Relaxed structures: In2PO5

In In2PO5, one O atom in 20 (site 1 of 5) was replaced by N or As. All runs used one cell of 32 atoms, in which the atoms and the lattice relaxed.

In2PO5 (P-1), relaxed in PBEsol (VASP):
{"group": "P-1", "cell": {"a": 5.256, "b": 6.374, "c": 6.829, "alpha": 107.61, "beta": 109.36, "gamma": 95.61}, "sites": [["In", "2i", 0.1675, 0.6312, 0.2706], ["In", "2i", 0.4313, 0.2117, 0.9878], ["O", "2i", 0.0555, 0.9354, 0.2231], ["O", "2i", 0.0822, 0.7324, 0.5645], ["O", "2i", 0.2445, 0.5131, 0.9641], ["O", "2i", 0.2934, 0.325, 0.2894], ["O", "2i", 0.3986, 0.1923, 0.6121], ["P", "2i", 0.1651, 0.1801, 0.3958]]}

N substituting for O (site 1 of 5) in In2PO5 (P-1), 1 in 20, spin-polarized, relaxed in PBEsol (VASP):
32
Lattice="3.0532 -2.3479 5.949 -2.9157 4.122 5.9424 -4.5724 -6.3711 -0.0292" pbc="T T T"
O -0.214 -0.954 1.294
O -3.925 -4.988 1.667
O -2.823 -2.139 2.294
P -0.145 0.199 2.391
O -1.623 0.666 2.525
O -0.643 -2.997 3.387
P -2.089 -2.537 3.61
N 0.624 -0.237 3.707
O -2.898 -3.703 4.24
In -2.098 -5.749 4.266
In -2.767 0.735 4.288
O -2.097 -1.357 4.628
O -0.528 -5.364 5.696
In -0.153 -0.692 5.67
O -1.267 1.208 5.711
In -5.36 -0.933 5.874
In -4.325 -3.621 6.022
In 0.985 -3.894 6.091
O -3.255 -5.615 6.199
O -3.907 0.67 6.174
O -2.322 -3.234 7.238
In -1.694 -5.337 7.555
O -1.472 -0.876 7.564
In -2.358 1.137 7.585
O -5.018 -4.413 8.236
P -2.293 -2.042 8.233
O -3.721 -1.545 8.485
O -2.875 -5.356 9.315
P -4.302 -4.835 9.543
O -1.571 -2.454 9.54
O -0.592 0.379 10.196
O -4.231 -3.675 10.568
